Relaxed structures: Li2HfF6

One point defect at a time was put into Li2HfF6: Li vacancy; Hf-on-Li antisite; Hf interstitial. The perfect cell has 27 atoms. Its lattice was held, and the atoms relaxed.

A neutral Li vacancy in Li2HfF6 (P-31m), 27-atom cell, spin-polarized, relaxed in PBE (VASP):
{"group": "R32", "cell": {"a": 8.712, "c": 14.005}, "sites": [["F", "18f", 0.0946, 0.551, 0.7532], ["F", "18f", 0.1059, 0.2241, 0.4137], ["F", "18f", 0.1076, 0.2249, 0.748], ["Hf", "9e", 0, 0.3349, 0.5], ["Li", "6c", 0, 0, 0.3335], ["Li", "9d", 0, 0.6776, 0]]}

A neutral Hf-on-Li antisite in Li2HfF6 (P-31m), 27-atom cell, spin-polarized, relaxed in PBE (VASP):
27
Lattice="5.0298 0 4.6683 -2.5149 4.3559 4.6683 -2.5149 -4.3559 4.6683" pbc="T T T"
F -1.752 -2.845 3.434
F 3.519 0.046 3.428
F -1.601 0.079 3.487
F 0.878 1.432 3.468
F -1.59 2.978 3.536
F 0.64 -1.675 3.878
Hf 0.028 0.021 4.666
F -0.852 1.403 5.807
F -0.894 -1.332 5.903
F 1.619 0.071 5.873
F 1.893 -2.59 5.95
F -1.119 3.873 6.638
Hf 0.048 -3.068 6.758
Li -2.789 -1.267 6.786
Li -2.656 1.468 6.851
Li 2.75 -1.254 6.986
Li 0.19 2.599 6.959
Li 2.553 1.491 7.103
F -1.722 -0.022 7.847
F 0.605 -1.389 8.078
F 0.694 1.388 8.2
Hf -0.38 0.065 9.353
Hf -4.625 0.098 9.509
F 1.379 0.046 10.445
F 1.776 -2.934 10.543
F -0.76 -1.596 10.498
F 1.763 3.034 10.494

A neutral Hf interstitial in Li2HfF6 (P-31m), 27-atom cell, relaxed in PBE (VASP):
28
Lattice="5.0298 0 4.6683 -2.5149 4.3559 4.6683 -2.5149 -4.3559 4.6683" pbc="T T T"
F 0.856 1.302 3.464
F -1.655 2.82 3.551
F -1.368 -2.791 3.661
F -1.38 -0.163 3.716
F 2.831 -0.066 3.977
Li -2.49 -1.335 4.78
Hf 0.483 -0.236 4.75
F 1.595 -2.16 5.528
F -0.613 1.155 5.782
F 1.835 2.573 5.848
F -0.729 -1.456 5.943
F 1.758 0.124 6.251
Li -2.385 1.393 6.898
Hf 0.347 -3.141 6.979
Li 2.895 -1.369 6.966
Li 0.161 2.335 6.989
Li -2.504 -1.45 7.384
Li 2.514 1.267 7.564
F -1.607 2.883 7.875
F 1.103 -1.551 8.177
F -1.552 -0.109 8.312
F 0.803 1.31 8.461
Hf -0.239 0.038 9.873
F 1.888 -2.873 10.407
F -3.459 0.067 10.416
F 1.766 2.963 10.416
F 1.732 -0.117 10.693
Hf -0.07 0.041 13.743
